Ba2SrSnHf4O12 (I4/mmm)

This crystal was built from BaPbHf2O6 (P4/mmm; itself made from PbTiO3 by substitution) by replacing Pb by Sr, then replacing 50% of the Sr by Sn in an ordered pattern.

The geometry is from PBE (VASP, 520 eV cutoff) under symmetry constraints. Single-point runs followed with the hybrid HSE06@PBE (GPAW). Values from the machine-learned potential MACE-MPA-0 follow a separate relaxation.

Computing times, on virtual CPUs of a shared server
Method | k-points | One run
PBE (VASP) | 3×3×3 | not given
r2SCAN (VASP) | 3×3×3 | not given
HSE06@PBE (GPAW) | 2×2×2 | 5.8 min on 6 CPUs
MACE-MPA-0 | n/a | under 1 s on 1 CPU
One run is the wall time to compute the 20-atom cell from scratch, at fixed geometry with those k-points, plus any analysis of its bands, orbitals and charges, which differs between methods.

A machine-learned potential finds that this structure, once disturbed, distorts and gains at least 22 meV per atom.

data_Ba2SrSnHf4O12
_symmetry_space_group_name_H-M 'I4/mmm'
_symmetry_Int_Tables_number 139
_cell_length_a 5.892
_cell_length_b 5.892
_cell_length_c 16.661
_cell_angle_alpha 90
_cell_angle_beta 90
_cell_angle_gamma 90
loop_
_atom_site_label
_atom_site_fract_x
_atom_site_fract_y
_atom_site_fract_z
O1 0.2517 0.2517 0.1231
O2 0 0.5 0.25
O3 0 0.5 0
Ba1 0 0 0.2493
Hf1 0 0.5 0.1235
Sn1 0 0 0
Sr1 0 0 0.5

Hf has 6 O at 2.06 to 2.11 Å.

Property | Method and value
Band gap (eV) | PBE gives 3.46, HSE06@PBE gives 4.68
Formation energy (eV/atom) | PBE gives −3.159, MACE-MPA-0 gives −3.289
Volume per atom (Å³) | PBE gives 14.46, MACE-MPA-0 gives 14.54
Harmonic-mean electron mass (m_e) | PBE gives 0.956
Long-wavelength refractive index | PBE gives 2.26

In PBE the gap is indirect; the valence edge is mainly O p; the conduction edge is mainly Sn p.

At 0 K, PBE finds it unstable, with imaginary vibration at the zone centre (down to 117i cm⁻¹).